Relaxed structures: Cd3ZnS3Se

In Cd3ZnS3Se, every Cd atom was replaced by Mg, Hg or Pb. Each began in the structure of Cd3ZnS3Se, and the atoms and the lattice relaxed within its symmetry.

Mg3ZnS3Se (Pm), relaxed in r2SCAN (VASP):
{"group": "Pm", "cell": {"a": 6.487, "b": 4.021, "c": 6.951, "beta": 90.18}, "sites": [["Mg", "1a", 0.497, 0, 0.6637], ["Mg", "1b", 0.5179, 0.5, 0.1686], ["Mg", "1b", 0.994, 0.5, 0.823], ["S", "1a", 0.1183, 0, 0.6602], ["S", "1a", 0.6332, 0, 0.3363], ["S", "1b", 0.6171, 0.5, 0.83], ["Se", "1b", 0.1198, 0.5, 0.1749], ["Zn", "1a", 0.9947, 0, 0.3434]]}

Mg3ZnS3Se (Pm), relaxed in PBEsol (VASP):
{"group": "Pm", "cell": {"a": 6.462, "b": 4.016, "c": 6.948, "beta": 90.22}, "sites": [["Mg", "1a", 0.4972, 0, 0.6637], ["Mg", "1b", 0.519, 0.5, 0.1691], ["Mg", "1b", 0.9946, 0.5, 0.8227], ["S", "1a", 0.1174, 0, 0.6585], ["S", "1a", 0.6341, 0, 0.3368], ["S", "1b", 0.6162, 0.5, 0.8304], ["Se", "1b", 0.1189, 0.5, 0.176], ["Zn", "1a", 0.9946, 0, 0.3428]]}

Hg3ZnS3Se (Pm), relaxed in PBEsol (VASP):
{"group": "Pm", "cell": {"a": 6.732, "b": 4.113, "c": 7.124, "beta": 90.2}, "sites": [["Hg", "1a", 0.4956, 0, 0.658], ["Hg", "1b", 0.506, 0.5, 0.1718], ["Hg", "1b", 0.9963, 0.5, 0.8281], ["S", "1a", 0.1174, 0, 0.6484], ["S", "1a", 0.6503, 0, 0.3334], ["S", "1b", 0.6174, 0.5, 0.8318], ["Se", "1b", 0.1132, 0.5, 0.185], ["Zn", "1a", 0.9958, 0, 0.3433]]}

Pb3ZnS3Se (Pm), unstable to distortion according to a learned potential, relaxed in PBEsol (VASP):
{"group": "Pm", "cell": {"a": 6.038, "b": 4.254, "c": 9.165, "beta": 91.43}, "sites": [["Pb", "1a", 0.5436, 0, 0.6413], ["Pb", "1b", 0.0442, 0.5, 0.8193], ["Pb", "1b", 0.5627, 0.5, 0.1611], ["S", "1a", 0.0615, 0, 0.6222], ["S", "1a", 0.6065, 0, 0.3415], ["S", "1b", 0.591, 0.5, 0.8317], ["Se", "1b", 0.0887, 0.5, 0.2285], ["Zn", "1a", 0.9938, 0, 0.3543]]}

Hg3ZnS3Se (Pm), held on the lattice of Cd3ZnS3Se, relaxed in r2SCAN (VASP):
{"group": "Pm", "cell": {"a": 6.72, "b": 4.12, "c": 7.144, "beta": 90.2}, "sites": [["Hg", "1a", 0.4956, 0, 0.6578], ["Hg", "1b", 0.5056, 0.5, 0.172], ["Hg", "1b", 0.9979, 0.5, 0.8292], ["S", "1a", 0.1163, 0, 0.647], ["S", "1a", 0.6511, 0, 0.3334], ["S", "1b", 0.617, 0.5, 0.8322], ["Se", "1b", 0.1125, 0.5, 0.1858], ["Zn", "1a", 0.996, 0, 0.3425]]}

Hg3ZnS3Se (Pm), held on the lattice of Cd3ZnS3Se, relaxed in PBEsol (VASP):
{"group": "Pm", "cell": {"a": 6.671, "b": 4.089, "c": 7.084, "beta": 90.17}, "sites": [["Hg", "1a", 0.496, 0, 0.6575], ["Hg", "1b", 0.506, 0.5, 0.1718], ["Hg", "1b", 0.9968, 0.5, 0.8286], ["S", "1a", 0.117, 0, 0.6487], ["S", "1a", 0.6503, 0, 0.333], ["S", "1b", 0.6169, 0.5, 0.8317], ["Se", "1b", 0.1126, 0.5, 0.1854], ["Zn", "1a", 0.9964, 0, 0.3434]]}
